Relaxed structures: MgHg3Te4

One point defect at a time was put into MgHg3Te4: Mg vacancy; Te vacancy (site 3 of 3). The perfect cell has 32 atoms. Its lattice was held, and the atoms relaxed.

MgHg3Te4 (Pmn21), relaxed in r2SCAN:
{"group": "Pmn2_1", "cell": {"a": 9.244, "b": 7.999, "c": 7.594}, "sites": [["Hg", "2a", 0, 0.166, 0.5007], ["Hg", "4b", 0.2498, 0.3335, 0.0013], ["Mg", "2a", 0, 0.833, 0], ["Te", "2a", 0, 0.1626, 0.876], ["Te", "2a", 0, 0.8322, 0.3693], ["Te", "4b", 0.2474, 0.6686, 0.8765]]}

A neutral Mg vacancy in MgHg3Te4 (Pmn21), 32-atom cell, relaxed in r2SCAN:
31
Lattice="0 -7.9991 7.5937 0 7.9991 7.5937 -9.2439 0 7.5937" pbc="T T T"
Hg 0 1.349 3.691
Te -2.314 2.678 4.742
Te 0 -1.336 4.778
Hg -2.204 -5.397 7.636
Hg -4.696 -1.397 7.604
Mg 0 -1.322 7.582
Hg -2.342 2.791 7.615
Te 0 -6.936 8.49
Te -2.291 -2.679 8.545
Te -7.133 -2.532 8.465
Te 0 1.337 8.518
Te -2.111 5.467 8.465
Te -4.619 1.34 8.58
Hg -6.935 -2.696 11.255
Hg 0 1.166 11.35
Hg -2.309 5.303 11.255
Mg -4.63 -6.651 11.415
Hg -2.17 -2.579 11.398
Mg -4.614 1.348 11.415
Hg -7.074 5.42 11.398
Te -6.946 -5.347 12.345
Te -4.626 -1.33 12.329
Te -6.93 2.678 12.336
Te -2.298 2.653 12.345
Te -4.618 6.669 12.329
Te 0 -1.32 12.653
Hg -7.04 -5.397 15.229
Hg -4.548 -1.397 15.198
Hg -6.901 2.791 15.209
Te -6.952 -2.679 16.138
Te -4.625 1.34 16.174

A neutral Mg vacancy in MgHg3Te4 (Pmn21), 32-atom cell, relaxed in PBEsol:
31
Lattice="0 -7.9337 7.5285 0 7.9337 7.5285 -9.168 0 7.5285" pbc="T T T"
Hg 0 1.328 3.641
Te 0 -1.322 4.728
Te -2.276 2.66 4.701
Hg -4.658 -1.383 7.544
Mg 0 -1.317 7.53
Hg -2.304 2.773 7.547
Hg -2.184 -5.361 7.571
Te 0 -6.922 8.394
Te -7.107 -2.488 8.37
Te -2.061 5.445 8.37
Te -2.288 -2.672 8.486
Te -4.573 1.332 8.484
Te 0 1.337 8.468
Hg -6.888 -2.665 11.142
Hg -2.28 5.269 11.142
Mg -4.594 -6.6 11.315
Hg -2.155 -2.558 11.315
Hg 0 1.166 11.282
Mg -4.574 1.334 11.315
Hg -7.013 5.376 11.315
Te -6.899 -5.287 12.242
Te -4.594 -1.34 12.226
Te -2.269 2.647 12.242
Te -6.892 2.66 12.229
Te -4.574 6.593 12.226
Te 0 -1.307 12.578
Hg -6.984 -5.361 15.1
Hg -4.51 -1.383 15.073
Hg -6.864 2.773 15.076
Te -6.88 -2.672 16.015
Te -4.595 1.332 16.012

A neutral Te vacancy (site 3 of 3) in MgHg3Te4 (Pmn21), 32-atom cell, relaxed in r2SCAN:
31
Lattice="0 -7.9991 7.5937 0 7.9991 7.5937 -9.2439 0 7.5937" pbc="T T T"
Te -2.304 2.665 4.725
Hg -4.49 -1.276 7.438
Hg -2.241 2.568 7.516
Hg -2.355 -5.263 7.591
Mg -0.051 -1.312 7.782
Te -6.88 -2.621 8.557
Te -0.115 -6.749 8.678
Te -2.317 -2.633 8.684
Te -4.557 1.333 8.698
Te -2.188 5.256 8.68
Hg -7.017 -2.722 11.345
Mg -4.583 -6.746 11.496
Mg -4.689 1.365 11.544
Hg -2.252 -2.496 11.628
Hg -0.088 1.204 11.64
Hg -9.071 1.338 11.628
Hg -2.397 5.563 11.603
Te -6.892 2.952 12.18
Te -4.871 6.598 12.27
Te -6.905 -5.379 12.384
Te -4.685 -1.299 12.443
Te -2.352 2.727 12.362
Te -9.193 -1.352 12.567
Hg -7.053 2.746 14.975
Hg -6.977 -5.946 15.12
Hg -3.991 -0.99 15.154
Mg -9.221 6.632 15.196
Te -9.187 1.325 16.262
Te -4.709 1.446 16.25
Hg -7.541 -2.826 17.128
Te -9.03 -1.455 19.98

A neutral Te vacancy (site 3 of 3) in MgHg3Te4 (Pmn21), 32-atom cell, relaxed in PBEsol:
31
Lattice="0 -7.9337 7.5285 0 7.9337 7.5285 -9.168 0 7.5285" pbc="T T T"
Te -2.279 2.656 4.692
Hg -4.503 -1.242 7.372
Hg -2.332 -5.219 7.536
Hg -2.238 2.6 7.473
Te -6.82 -2.587 8.504
Te -0.127 -6.687 8.62
Te -2.326 -2.601 8.581
Te -4.526 1.339 8.605
Te -2.157 5.235 8.621
Hg -6.957 -2.67 11.291
Mg -4.543 -6.717 11.413
Mg -4.652 1.381 11.443
Hg -2.21 -2.499 11.465
Hg -0.033 1.214 11.456
Hg -9.01 1.325 11.53
Hg -2.38 5.48 11.528
Te -6.859 2.972 12.067
Te -4.864 6.495 12.157
Te -6.846 -5.314 12.29
Te -4.615 -1.29 12.306
Te -2.294 2.691 12.257
Te -9.129 -1.331 12.475
Hg -6.977 2.75 14.875
Hg -6.943 -5.805 15.027
Hg -3.952 -0.979 14.993
Mg -9.132 6.589 15.015
Mg -9.141 -1.377 15.302
Te -9.112 1.31 16.084
Te -4.674 1.439 16.097
Hg -7.582 -3.015 17.098
Te -8.92 -1.444 19.736
